Relaxed structures: MnN

In MnN, one Mn atom in 16 was replaced by Ni, Cu or Cd. All runs used one cell of 32 atoms, in which the atoms and the lattice relaxed.

MnN (I4/mmm), spin-polarized, relaxed in r2SCAN+rVV10:
{"group": "I4/mmm", "cell": {"a": 2.963, "c": 4.153}, "sites": [["Mn", "2a", 0, 0, 0], ["N", "2b", 0, 0, 0.5]]}

Ni substituting for Mn in MnN (I4/mmm), 1 in 16, spin-polarized, relaxed in r2SCAN:
{"group": "I4/mmm", "cell": {"a": 8.397, "c": 8.308}, "sites": [["Mn", "2b", 0, 0, 0.5], ["Mn", "4c", 0, 0.5, 0], ["Mn", "8h", 0.248, 0.248, 0], ["Mn", "16n", 0, 0.2496, 0.2501], ["N", "4d", 0, 0.5, 0.25], ["N", "4e", 0, 0, 0.2533], ["N", "8f", 0.25, 0.25, 0.25], ["N", "8i", 0, 0.2545, 0], ["N", "8j", 0, 0.2494, 0.5], ["Ni", "2a", 0, 0, 0]]}

Ni substituting for Mn in MnN (I4/mmm), 1 in 16, spin-polarized, relaxed in PBEsol:
{"group": "I4/mmm", "cell": {"a": 8.193, "c": 8.063}, "sites": [["Mn", "2b", 0, 0, 0.5], ["Mn", "4c", 0, 0.5, 0], ["Mn", "8h", 0.2491, 0.2491, 0], ["Mn", "16n", 0, 0.249, 0.2491], ["N", "4d", 0, 0.5, 0.25], ["N", "4e", 0, 0, 0.2526], ["N", "8f", 0.25, 0.25, 0.25], ["N", "8i", 0, 0.2532, 0], ["N", "8j", 0, 0.2513, 0.5], ["Ni", "2a", 0, 0, 0]]}

Ni substituting for Mn in MnN (I4/mmm), 1 in 16, spin-polarized, relaxed in r2SCAN+rVV10:
{"group": "I4/mmm", "cell": {"a": 8.373, "c": 8.284}, "sites": [["Mn", "2b", 0, 0, 0.5], ["Mn", "4c", 0, 0.5, 0], ["Mn", "8h", 0.2481, 0.2481, 0], ["Mn", "16n", 0, 0.2496, 0.2501], ["N", "4d", 0, 0.5, 0.25], ["N", "4e", 0, 0, 0.2533], ["N", "8f", 0.25, 0.25, 0.25], ["N", "8i", 0, 0.2543, 0], ["N", "8j", 0, 0.2492, 0.5], ["Ni", "2a", 0, 0, 0]]}

Ni substituting for Mn in MnN (I4/mmm), 1 in 16, spin-polarized, relaxed in HSE06:
{"group": "I4/mmm", "cell": {"a": 8.456, "c": 8.353}, "sites": [["Mn", "2b", 0, 0, 0.5], ["Mn", "4c", 0, 0.5, 0], ["Mn", "8h", 0.2484, 0.2484, 0], ["Mn", "16n", 0, 0.2498, 0.2503], ["N", "4d", 0, 0.5, 0.25], ["N", "4e", 0, 0, 0.2546], ["N", "8f", 0.25, 0.25, 0.25], ["N", "8i", 0, 0.2565, 0], ["N", "8j", 0, 0.2494, 0.5], ["Ni", "2a", 0, 0, 0]]}

Cu substituting for Mn in MnN (I4/mmm), 1 in 16, spin-polarized, relaxed in r2SCAN:
{"group": "I4/mmm", "cell": {"a": 8.408, "c": 8.289}, "sites": [["Cu", "2a", 0, 0, 0], ["Mn", "2b", 0, 0, 0.5], ["Mn", "4c", 0, 0.5, 0], ["Mn", "8h", 0.2469, 0.2469, 0], ["Mn", "16n", 0, 0.2492, 0.25], ["N", "4d", 0, 0.5, 0.25], ["N", "4e", 0, 0, 0.2563], ["N", "8f", 0.25, 0.25, 0.25], ["N", "8i", 0, 0.2611, 0], ["N", "8j", 0, 0.2494, 0.5]]}

Cu substituting for Mn in MnN (I4/mmm), 1 in 16, spin-polarized, relaxed in PBEsol:
{"group": "I4/mmm", "cell": {"a": 8.217, "c": 8.085}, "sites": [["Cu", "2a", 0, 0, 0], ["Mn", "2b", 0, 0, 0.5], ["Mn", "4c", 0, 0.5, 0], ["Mn", "8h", 0.2479, 0.2479, 0], ["Mn", "16n", 0, 0.2495, 0.2501], ["N", "4d", 0, 0.5, 0.25], ["N", "4e", 0, 0, 0.2577], ["N", "8f", 0.25, 0.25, 0.25], ["N", "8i", 0, 0.259, 0], ["N", "8j", 0, 0.2505, 0.5]]}

Cu substituting for Mn in MnN (I4/mmm), 1 in 16, spin-polarized, relaxed in r2SCAN+rVV10:
{"group": "I4/mmm", "cell": {"a": 8.385, "c": 8.268}, "sites": [["Cu", "2a", 0, 0, 0], ["Mn", "2b", 0, 0, 0.5], ["Mn", "4c", 0, 0.5, 0], ["Mn", "8h", 0.2469, 0.2469, 0], ["Mn", "16n", 0, 0.2493, 0.25], ["N", "4d", 0, 0.5, 0.25], ["N", "4e", 0, 0, 0.2563], ["N", "8f", 0.25, 0.25, 0.25], ["N", "8i", 0, 0.2609, 0], ["N", "8j", 0, 0.2495, 0.5]]}

Cu substituting for Mn in MnN (I4/mmm), 1 in 16, spin-polarized, relaxed in HSE06:
{"group": "I4/mmm", "cell": {"a": 8.491, "c": 8.292}, "sites": [["Cu", "2a", 0, 0, 0], ["Mn", "2b", 0, 0, 0.5], ["Mn", "4c", 0, 0.5, 0], ["Mn", "8h", 0.2476, 0.2476, 0], ["Mn", "16n", 0, 0.2495, 0.2499], ["N", "4d", 0, 0.5, 0.25], ["N", "4e", 0, 0, 0.2531], ["N", "8f", 0.25, 0.25, 0.25], ["N", "8i", 0, 0.2639, 0], ["N", "8j", 0, 0.2498, 0.5]]}

Cd substituting for Mn in MnN (I4/mmm), 1 in 16, spin-polarized, relaxed in r2SCAN:
{"group": "I4/mmm", "cell": {"a": 8.484, "c": 8.406}, "sites": [["Cd", "2a", 0, 0, 0], ["Mn", "2b", 0, 0, 0.5], ["Mn", "4c", 0, 0.5, 0], ["Mn", "8h", 0.2498, 0.2498, 0.5], ["Mn", "16n", 0, 0.252, 0.2535], ["N", "4d", 0, 0.5, 0.25], ["N", "4e", 0, 0, 0.2667], ["N", "8f", 0.25, 0.25, 0.25], ["N", "8i", 0, 0.2687, 0], ["N", "8j", 0, 0.2491, 0.5]]}

Cd substituting for Mn in MnN (I4/mmm), 1 in 16, spin-polarized, relaxed in PBEsol:
{"group": "I4/mmm", "cell": {"a": 8.297, "c": 8.185}, "sites": [["Cd", "2a", 0, 0, 0], ["Mn", "2b", 0, 0, 0.5], ["Mn", "4c", 0, 0.5, 0], ["Mn", "8h", 0.2468, 0.2468, 0.5], ["Mn", "16n", 0, 0.2535, 0.2544], ["N", "4d", 0, 0.5, 0.25], ["N", "4e", 0, 0, 0.2677], ["N", "8f", 0.25, 0.25, 0.25], ["N", "8i", 0, 0.268, 0], ["N", "8j", 0, 0.2508, 0.5]]}

Cd substituting for Mn in MnN (I4/mmm), 1 in 16, spin-polarized, relaxed in r2SCAN+rVV10:
{"group": "I4/mmm", "cell": {"a": 8.46, "c": 8.384}, "sites": [["Cd", "2a", 0, 0, 0], ["Mn", "2b", 0, 0, 0.5], ["Mn", "4c", 0, 0.5, 0], ["Mn", "8h", 0.2498, 0.2498, 0.5], ["Mn", "16n", 0, 0.252, 0.2535], ["N", "4d", 0, 0.5, 0.25], ["N", "4e", 0, 0, 0.2667], ["N", "8f", 0.25, 0.25, 0.25], ["N", "8i", 0, 0.2686, 0], ["N", "8j", 0, 0.2491, 0.5]]}

Cd substituting for Mn in MnN (I4/mmm), 1 in 16, spin-polarized, relaxed in HSE06:
{"group": "I4/mmm", "cell": {"a": 8.536, "c": 8.44}, "sites": [["Cd", "2a", 0, 0, 0], ["Mn", "2b", 0, 0, 0.5], ["Mn", "4c", 0, 0.5, 0], ["Mn", "8h", 0.2498, 0.2498, 0.5], ["Mn", "16n", 0, 0.2519, 0.2532], ["N", "4d", 0, 0.5, 0.25], ["N", "4e", 0, 0, 0.2669], ["N", "8f", 0.25, 0.25, 0.25], ["N", "8i", 0, 0.2698, 0], ["N", "8j", 0, 0.249, 0.5]]}
